Computed properties of PbGeBr2I2 (P2/m)

The starting structure is that of PbI2 (P-3m1), with 1/2 of the Pb replaced by Ge and 1/2 of the I replaced by Br in one ordered arrangement.

Method
The geometry is from rVV10 (our DFT code, 420 eV cutoff) under symmetry constraints. Single-point runs followed with the hybrid HSE03 (VASP) and GLLB-SC (GPAW).

Computing times, on virtual CPUs of a shared Intel Xeon (Granite Rapids) server
Method | k-points | One run
rVV10 (our DFT code) | 4×6×3 | 55 s on 1 CPU
GLLB-SC (GPAW) | 4×6×3 | not given
HSE03 (VASP) | 2×3×2 | not given
One run is the wall time to compute the 6-atom cell from scratch, at fixed geometry with those k-points, plus any analysis of its bands, orbitals and charges, which differs between methods.

Spin-orbit coupling is left out of the properties listed below, though the crystal holds I and Pb. The formation energy's elemental references include the Br2 molecule and the I2 molecule. The geometry comes from the rVV10 functional, which tends to make lattice constants too large, by up to about 3%.

Structure
The crystal is monoclinic (P2/m). Its primitive cell in extended XYZ format, in Å:
6
Lattice="6.6197 0 -0.0458 0 4.3163 0 -0.0489 0 7.5617" pbc="T T T"
Ge -0.024 2.158 3.781
Br 1.546 0 4.928
Br 5.025 0 2.588
I 1.96 2.158 1.447
I 4.611 2.158 6.069
Pb 0 0 0

Ge has 4 Br at 2.91 and 2 I at 3.06 Å; Pb has 2 Br at 3.08 and 4 I at 3.25 Å.

Properties
Property | Method and value
Band gap (eV) | rVV10 gives 1.76, HSE03 gives 2.44, GLLB-SC gives 3.22
Formation energy (eV/atom) | rVV10 gives −0.924
Volume per atom (Å³) | rVV10 gives 36.01
Bulk modulus (GPa) | rVV10 gives 19
Harmonic-mean electron mass (m_e) | rVV10 gives 0.339
Shear modulus (GPa) | rVV10 gives 9
Highest TO phonon at Γ (cm⁻¹) | rVV10 gives 150

In rVV10 the gap is direct; the valence edge is mainly I p; the conduction edge is mainly Ge p and Pb p.

Stability
At 0 K, rVV10 finds it unstable, with imaginary vibration at the zone centre (down to 41i cm⁻¹).